Computed properties of Sn2HgZnS4 (R3m)

Sn2HgZnS4 was modelled from Cd2HgZnS4 (R3m; itself made from CdS by substitution) by replacing Cd by Sn.

How was it computed?
We optimised the atoms and lattice with plane-wave HSE06 in VASP, keeping the symmetry. For comparison we relaxed it with r2SCAN (VASP) and the machine-learned potential MACE-MPA-0.

Computing times, on virtual CPUs of a shared AMD EPYC server
Method | k-points | One run
HSE06 (VASP) | 4×4×4 | 26 min on 16 CPUs
r2SCAN (VASP) | 7×7×7 | 4.7 min on 16 CPUs
MACE-MPA-0 | n/a | under 1 s on 1 CPU
One run is the wall time to compute the 8-atom cell from scratch, at fixed geometry with those k-points, plus any analysis of its bands, orbitals and charges, which differs between methods. Semilocal runs correct the energies, forces and stresses of HSE06 (VASP) for a coarse k-mesh, and a single run's time leaves them out.

A machine-learned potential finds that this structure, once disturbed, distorts and gains at least 65 meV per atom. Spin-orbit coupling is left out of the properties listed below, though the crystal holds Hg. The formation energy's elemental references include the S8 molecule. The HSE06 k-mesh is coarse, which can put its gap about 0.05 eV off.

Where are the atoms?
data_Sn2HgZnS4
_symmetry_space_group_name_H-M 'R3m'
_symmetry_Int_Tables_number 160
_cell_length_a 3.985
_cell_length_b 3.985
_cell_length_c 49.438
_cell_angle_alpha 90
_cell_angle_beta 90
_cell_angle_gamma 120
loop_
_atom_site_label
_atom_site_fract_x
_atom_site_fract_y
_atom_site_fract_z
S1 0 0 0.799
S2 0 0 0.0586
S3 0 0 0.3299
S4 0 0 0.5633
Zn1 0 0 0.0067
Sn1 0 0 0.2579
Sn2 0 0 0.4933
Hg1 0 0 0.7411

What is known of its stability?
At 0 K, MACE-MPA-0 finds a vibration that is very soft or unstable.

What does the calculation predict?
Band gap (eV): HSE06 gives 0.99, r2SCAN gives 0.47
Formation energy (eV/atom): HSE06 gives −0.324, r2SCAN gives −0.357, MACE-MPA-0 gives −0.328
Volume per atom (Å³): HSE06 gives 28.32, r2SCAN gives 27.94, MACE-MPA-0 gives 28.40

In HSE06 the gap is indirect; the conduction edge is mainly Sn p and S p. PBEsol in the program VASP disagrees on the band gap, giving 0.10 eV.